Relaxed structures: Mg4SiGe3P2As6

A uniaxial stress strained Mg4SiGe3P2As6 along [001]. Positive strain is tensile. Indices refer to the conventional cell of the ordered crystal (P1). The atoms and the rest of the lattice relaxed, so that the only stress is the imposed one.

Mg4SiGe3P2As6 (P1), relaxed in r2SCAN (VASP):
16
Lattice="0.0678 1.7342 -6.6052 0.0055 6.8684 -0.0315 8.3384 0.0018 0.0061" pbc="T T T"
Mg 1.149 1.346 -4.971
Mg 3.156 4.69 -4.977
Ge 7.428 4.707 -4.985
Ge 5.285 8.143 -5.044
As 7.295 7.024 -4.269
As 5.404 3.579 -4.249
P 0.997 3.715 -4.075
As 3.312 7.119 -4.041
Ge 1.112 3.827 -1.745
Mg 5.244 3.925 -1.663
Mg 7.293 7.24 -1.674
Si 3.231 7.258 -1.689
As 3.086 2.64 -0.955
As 1.258 6.153 -0.997
As 7.439 2.836 -0.799
P 5.077 6.314 -0.787

Mg4SiGe3P2As6 (P1), -1.5% uniaxial strain along [001], relaxed in r2SCAN (VASP):
16
Lattice="0.0672 1.7752 -6.6384 0.0055 6.9109 -0.0631 8.2129 0.0019 0.0054" pbc="T T T"
Ge 5.206 8.216 -5.102
Mg 1.132 1.386 -5.004
Mg 3.11 4.752 -5.027
Ge 7.318 4.758 -5.027
As 5.317 3.61 -4.276
As 7.194 7.076 -4.314
P 0.99 3.75 -4.101
As 3.256 7.175 -4.084
Ge 1.096 3.861 -1.77
Mg 5.164 3.971 -1.696
Si 3.181 7.313 -1.73
Mg 7.183 7.306 -1.724
As 3.047 2.655 -0.968
As 1.231 6.189 -1.024
As 7.319 2.853 -0.81
P 5.007 6.354 -0.813

Mg4SiGe3P2As6 (P1), -1.5% uniaxial strain along [001], relaxed in PBEsol (VASP):
16
Lattice="0.0721 1.7422 -6.6265 0.0037 6.8952 -0.033 8.2383 -0.0004 -0.001" pbc="T T T"
Ge 5.227 8.172 -5.063
Mg 1.145 1.369 -5
Mg 3.117 4.715 -5.005
Ge 7.343 4.725 -5.011
As 5.337 3.581 -4.263
As 7.224 7.04 -4.285
P 0.991 3.724 -4.083
As 3.27 7.137 -4.052
Ge 1.097 3.84 -1.755
Mg 5.177 3.967 -1.682
Si 3.192 7.288 -1.699
Mg 7.2 7.275 -1.693
As 3.057 2.643 -0.959
As 1.235 6.165 -1.002
As 7.338 2.84 -0.806
P 5.021 6.338 -0.781

Mg4SiGe3P2As6 (P1), -0.75% uniaxial strain along [001], relaxed in r2SCAN (VASP):
16
Lattice="0.0675 1.7553 -6.6222 0.0055 6.8899 -0.0479 8.2755 0.0018 0.0057" pbc="T T T"
Ge 5.246 8.18 -5.074
Mg 1.141 1.366 -4.988
Mg 3.134 4.721 -5.002
Ge 7.374 4.733 -5.006
As 5.361 3.595 -4.263
As 7.244 7.05 -4.292
P 0.994 3.733 -4.088
As 3.284 7.148 -4.064
Ge 1.103 3.845 -1.758
Mg 5.203 3.949 -1.68
Si 3.205 7.287 -1.71
Mg 7.237 7.274 -1.7
As 3.066 2.648 -0.961
As 1.243 6.171 -1.011
As 7.378 2.845 -0.804
P 5.041 6.334 -0.801

Mg4SiGe3P2As6 (P1), -0.75% uniaxial strain along [001], relaxed in PBEsol (VASP):
16
Lattice="0.0723 1.721 -6.609 0.0038 6.8725 -0.0168 8.301 -0.0002 -0.0005" pbc="T T T"
Mg 1.151 1.346 -4.982
Mg 3.141 4.681 -4.978
Ge 7.399 4.698 -4.989
Ge 5.265 8.134 -5.034
As 7.272 7.012 -4.261
As 5.382 3.565 -4.248
P 0.995 3.705 -4.069
As 3.298 7.107 -4.03
Ge 1.107 3.824 -1.742
Mg 5.218 3.942 -1.665
Mg 7.255 7.24 -1.666
Si 3.217 7.26 -1.678
As 3.076 2.636 -0.951
As 1.248 6.148 -0.988
As 7.399 2.832 -0.8
P 5.056 6.317 -0.769

Mg4SiGe3P2As6 (P1), +0.75% uniaxial strain along [001], relaxed in r2SCAN (VASP):
16
Lattice="0.0684 1.7142 -6.5889 0.0057 6.847 -0.0162 8.4005 0.002 0.0061" pbc="T T T"
Mg 1.155 1.324 -4.954
Mg 3.179 4.658 -4.953
Ge 7.484 4.68 -4.964
Ge 5.323 8.105 -5.015
As 5.448 3.562 -4.236
As 7.344 6.995 -4.245
P 1.001 3.696 -4.062
As 3.34 7.09 -4.02
Ge 1.122 3.811 -1.732
Si 3.256 7.232 -1.669
Mg 5.284 3.905 -1.648
Mg 7.347 7.209 -1.649
As 1.271 6.136 -0.983
As 3.107 2.634 -0.949
As 7.499 2.83 -0.794
P 5.112 6.296 -0.773

Mg4SiGe3P2As6 (P1), +0.75% uniaxial strain along [001], relaxed in PBEsol (VASP):
16
Lattice="0.0725 1.6757 -6.5726 0.0042 6.8249 0.018 8.4265 0.0002 0.0007" pbc="T T T"
Ge 5.343 8.052 -4.972
Mg 1.165 1.299 -4.945
Mg 3.188 4.61 -4.921
Ge 7.512 4.64 -4.941
As 5.47 3.528 -4.218
As 7.372 6.951 -4.209
P 1.004 3.664 -4.039
As 3.354 7.043 -3.983
Ge 1.124 3.789 -1.714
Mg 5.298 3.892 -1.629
Si 3.266 7.2 -1.633
Mg 7.364 7.17 -1.611
As 1.275 6.11 -0.958
As 3.115 2.62 -0.936
As 7.52 2.815 -0.787
P 5.126 6.274 -0.74

Mg4SiGe3P2As6 (P1), +1.5% uniaxial strain along [001], relaxed in r2SCAN (VASP):
16
Lattice="0.0688 1.6922 -6.5715 0.0058 6.8246 0.0009 8.4631 0.0021 0.0063" pbc="T T T"
Ge 5.362 8.065 -4.984
Mg 1.163 1.302 -4.937
Mg 3.203 4.625 -4.927
Ge 7.54 4.652 -4.942
As 5.492 3.544 -4.222
As 7.394 6.966 -4.221
P 1.006 3.677 -4.047
As 3.367 7.059 -3.997
Ge 1.13 3.794 -1.719
Mg 5.324 3.883 -1.633
Si 3.28 7.203 -1.646
Mg 7.402 7.176 -1.622
As 1.284 6.117 -0.969
As 3.127 2.626 -0.943
As 7.559 2.822 -0.788
P 5.147 6.275 -0.758

Mg4SiGe3P2As6 (P1), +1.5% uniaxial strain along [001], relaxed in PBEsol (VASP):
16
Lattice="0.0725 1.6516 -6.5537 0.0044 6.8002 0.0367 8.4892 0.0004 0.0014" pbc="T T T"
Mg 1.173 1.275 -4.927
Mg 3.211 4.574 -4.892
Ge 7.568 4.609 -4.916
Ge 5.383 8.009 -4.939
As 5.514 3.509 -4.202
As 7.422 6.919 -4.182
P 1.008 3.642 -4.023
As 3.383 7.01 -3.958
Ge 1.132 3.77 -1.699
Mg 5.337 3.866 -1.611
Mg 7.419 7.133 -1.581
Si 3.291 7.168 -1.608
As 3.134 2.612 -0.928
As 1.288 6.09 -0.942
As 7.58 2.806 -0.78
P 5.161 6.251 -0.725

Mg4SiGe3P2As6 (P1), +1.5% uniaxial strain along [001], other dimensions held, relaxed in r2SCAN (VASP):
16
Lattice="0.069 1.7355 -6.6058 0.0058 6.8689 -0.0327 8.4631 0.0022 0.0061" pbc="T T T"
Mg 1.162 1.334 -4.962
Mg 3.202 4.679 -4.969
Ge 7.541 4.705 -4.984
Ge 5.362 8.142 -5.045
As 5.492 3.586 -4.256
As 7.394 7.03 -4.273
P 1.006 3.719 -4.08
As 3.367 7.125 -4.047
Ge 1.132 3.828 -1.744
Mg 5.325 3.916 -1.657
Mg 7.401 7.233 -1.667
Si 3.281 7.258 -1.688
As 3.128 2.648 -0.959
As 1.284 6.163 -1.002
As 7.56 2.844 -0.805
P 5.147 6.32 -0.793

Mg4SiGe3P2As6 (P1), +1.5% uniaxial strain along [001], other dimensions held, relaxed in PBEsol (VASP):
16
Lattice="0.0735 1.699 -6.591 0.0041 6.849 0.0001 8.4892 0 0" pbc="T T T"
Mg 1.174 1.312 -4.955
Ge 7.569 4.668 -4.963
Ge 5.383 8.093 -5.005
Mg 3.211 4.634 -4.939
As 5.515 3.555 -4.239
As 7.422 6.99 -4.241
P 1.008 3.69 -4.058
As 3.383 7.082 -4.014
Ge 1.132 3.806 -1.726
Si 3.291 7.228 -1.655
Mg 5.338 3.902 -1.638
Mg 7.418 7.196 -1.631
As 1.288 6.139 -0.979
As 3.134 2.634 -0.946
As 7.581 2.83 -0.798
P 5.16 6.3 -0.763
